Relaxed structures: Nb2W2MoC5

One point defect at a time was put into Nb2W2MoC5: Mo vacancy; W-on-Mo antisite; W vacancy (site 1 of 2). The perfect cell has 40 atoms. Its lattice was held, and the atoms relaxed.

Nb2W2MoC5 (P3m1), relaxed in PBEsol (VASP):
{"group": "P3m1", "cell": {"a": 2.942, "c": 14.221}, "sites": [["C", "1c", "2/3", "1/3", 0.0979], ["C", "1c", "2/3", "1/3", 0.2931], ["C", "1c", "2/3", "1/3", 0.5004], ["C", "1c", "2/3", "1/3", 0.7075], ["C", "1c", "2/3", "1/3", 0.9013], ["Mo", "1a", 0, 0, 0.8018], ["Nb", "1a", 0, 0, 0.3994], ["Nb", "1a", 0, 0, 0.6012], ["W", "1a", 0, 0, 0.1981], ["W", "1a", 0, 0, 0.9994]]}

A neutral Mo vacancy in Nb2W2MoC5 (P3m1), 40-atom cell, relaxed in r2SCAN (VASP):
{"group": "P3m1", "cell": {"a": 5.927, "c": 14.272}, "sites": [["C", "1b", "1/3", "2/3", 0.1013], ["C", "1b", "1/3", "2/3", 0.2892], ["C", "1b", "1/3", "2/3", 0.5035], ["C", "1b", "1/3", "2/3", 0.7075], ["C", "1b", "1/3", "2/3", 0.9002], ["C", "3d", 0.3311, 0.1656, 0.4972], ["C", "3d", 0.3311, 0.1656, 0.7078], ["C", "3d", 0.3331, 0.1666, 0.904], ["C", "3d", 0.3513, 0.1756, 0.0945], ["C", "3d", 0.3623, 0.1812, 0.2943], ["Mo", "3d", 0.5077, 0.0154, 0.1993], ["Nb", "1a", 0, 0, 0.3892], ["Nb", "1a", 0, 0, 0.5975], ["Nb", "3d", 0.0034, 0.5017, 0.399], ["Nb", "3d", 0.5007, 0.0013, 0.6005], ["W", "1a", 0, 0, 0.0077], ["W", "1a", 0, 0, 0.8031], ["W", "3d", 0.0004, 0.5002, 0.8025], ["W", "3d", 0.001, 0.5005, 0.0017]]}

A neutral Mo vacancy in Nb2W2MoC5 (P3m1), 40-atom cell, relaxed in PBEsol (VASP):
{"group": "P3m1", "cell": {"a": 5.883, "c": 14.221}, "sites": [["C", "1c", "2/3", "1/3", 0.1014], ["C", "1c", "2/3", "1/3", 0.2895], ["C", "1c", "2/3", "1/3", 0.5028], ["C", "1c", "2/3", "1/3", 0.707], ["C", "1c", "2/3", "1/3", 0.9003], ["C", "3d", 0.1519, 0.3039, 0.2945], ["C", "3d", 0.1579, 0.3159, 0.0954], ["C", "3d", 0.1669, 0.3337, 0.9038], ["C", "3d", 0.1677, 0.3354, 0.7072], ["C", "3d", 0.168, 0.336, 0.4973], ["Mo", "3d", 0.3201, 0.1601, 0.1991], ["Nb", "1b", "1/3", "2/3", 0.3896], ["Nb", "1b", "1/3", "2/3", 0.5979], ["Nb", "3d", 0.3323, 0.1662, 0.6005], ["Nb", "3d", 0.3364, 0.1682, 0.3988], ["W", "1b", "1/3", "2/3", 0.0075], ["W", "1b", "1/3", "2/3", 0.8031], ["W", "3d", 0.3336, 0.1668, 0.8025], ["W", "3d", 0.334, 0.167, 0.0017]]}

A neutral W-on-Mo antisite in Nb2W2MoC5 (P3m1), 40-atom cell, relaxed in r2SCAN (VASP):
{"group": "P3m1", "cell": {"a": 5.927, "c": 14.272}, "sites": [["C", "1b", "1/3", "2/3", 0.098], ["C", "1b", "1/3", "2/3", 0.2924], ["C", "1b", "1/3", "2/3", 0.4997], ["C", "1b", "1/3", "2/3", 0.7074], ["C", "1b", "1/3", "2/3", 0.9023], ["C", "3d", 0.332, 0.166, 0.2923], ["C", "3d", 0.3321, 0.1661, 0.0982], ["C", "3d", 0.3333, 0.1666, 0.7075], ["C", "3d", 0.3336, 0.1668, 0.9021], ["C", "3d", 0.3336, 0.1668, 0.4998], ["Mo", "3d", 0.001, 0.5005, 0.1982], ["Nb", "1a", 0, 0, 0.3994], ["Nb", "1a", 0, 0, 0.6007], ["Nb", "3d", 0.0001, 0.5, 0.6005], ["Nb", "3d", 0.5001, 0.0002, 0.399], ["W", "1a", 0, 0, 0.0002], ["W", "1a", 0, 0, 0.1984], ["W", "1a", 0, 0, 0.8019], ["W", "3d", 0.0001, 0.5, 0.8019], ["W", "3d", 0.5001, 0.0002, 0.0004]]}

A neutral W-on-Mo antisite in Nb2W2MoC5 (P3m1), 40-atom cell, relaxed in PBEsol (VASP):
{"group": "P3m1", "cell": {"a": 5.883, "c": 14.221}, "sites": [["C", "1c", "2/3", "1/3", 0.0986], ["C", "1c", "2/3", "1/3", 0.2926], ["C", "1c", "2/3", "1/3", 0.4997], ["C", "1c", "2/3", "1/3", 0.7069], ["C", "1c", "2/3", "1/3", 0.9022], ["C", "3d", 0.1665, 0.3331, 0.4997], ["C", "3d", 0.1665, 0.3331, 0.902], ["C", "3d", 0.1667, 0.3334, 0.707], ["C", "3d", 0.1671, 0.3342, 0.0986], ["C", "3d", 0.1671, 0.3343, 0.2926], ["Mo", "3d", 0.3341, 0.1671, 0.1982], ["Nb", "1b", "1/3", "2/3", 0.3992], ["Nb", "1b", "1/3", "2/3", 0.6007], ["Nb", "3d", 0.3331, 0.1666, 0.3988], ["Nb", "3d", 0.3334, 0.1667, 0.6005], ["W", "1b", "1/3", "2/3", 0.0003], ["W", "1b", "1/3", "2/3", 0.1984], ["W", "1b", "1/3", "2/3", 0.8018], ["W", "3d", 0.3331, 0.1666, 0.0005], ["W", "3d", 0.3334, 0.1667, 0.8019]]}

A neutral W vacancy (site 1 of 2) in Nb2W2MoC5 (P3m1), 40-atom cell, relaxed in r2SCAN (VASP):
{"group": "P3m1", "cell": {"a": 5.927, "c": 14.272}, "sites": [["C", "1b", "1/3", "2/3", 0.0927], ["C", "1b", "1/3", "2/3", 0.2952], ["C", "1b", "1/3", "2/3", 0.4999], ["C", "1b", "1/3", "2/3", 0.7048], ["C", "1b", "1/3", "2/3", 0.9072], ["C", "3d", 0.3308, 0.1654, 0.4996], ["C", "3d", 0.3321, 0.1661, 0.7104], ["C", "3d", 0.3326, 0.1663, 0.2892], ["C", "3d", 0.3526, 0.1763, 0.8991], ["C", "3d", 0.3546, 0.1773, 0.1017], ["Mo", "1a", 0, 0, 0.1895], ["Mo", "3d", 0.0024, 0.5012, 0.197], ["Nb", "1a", 0, 0, 0.3973], ["Nb", "1a", 0, 0, 0.602], ["Nb", "3d", 0.5002, 0.0004, 0.3988], ["Nb", "3d", 0.5004, 0.0008, 0.6009], ["W", "1a", 0, 0, 0.81], ["W", "3d", 0.0033, 0.5016, 0.8031], ["W", "3d", 0.5082, 0.0165, 0.0005]]}

A neutral W vacancy (site 1 of 2) in Nb2W2MoC5 (P3m1), 40-atom cell, relaxed in PBEsol (VASP):
{"group": "P3m1", "cell": {"a": 5.883, "c": 14.221}, "sites": [["C", "1b", "1/3", "2/3", 0.0944], ["C", "1b", "1/3", "2/3", 0.2951], ["C", "1b", "1/3", "2/3", 0.4998], ["C", "1b", "1/3", "2/3", 0.7046], ["C", "1b", "1/3", "2/3", 0.9061], ["C", "3d", 0.331, 0.1655, 0.4996], ["C", "3d", 0.3317, 0.1658, 0.7095], ["C", "3d", 0.332, 0.166, 0.2898], ["C", "3d", 0.3519, 0.176, 0.8994], ["C", "3d", 0.3541, 0.1771, 0.1018], ["Mo", "1a", 0, 0, 0.19], ["Mo", "3d", 0.002, 0.501, 0.197], ["Nb", "1a", 0, 0, 0.3971], ["Nb", "1a", 0, 0, 0.6022], ["Nb", "3d", 0.5002, 0.0003, 0.3985], ["Nb", "3d", 0.5003, 0.0007, 0.6009], ["W", "1a", 0, 0, 0.8095], ["W", "3d", 0.0026, 0.5013, 0.8031], ["W", "3d", 0.5066, 0.0132, 0.0005]]}
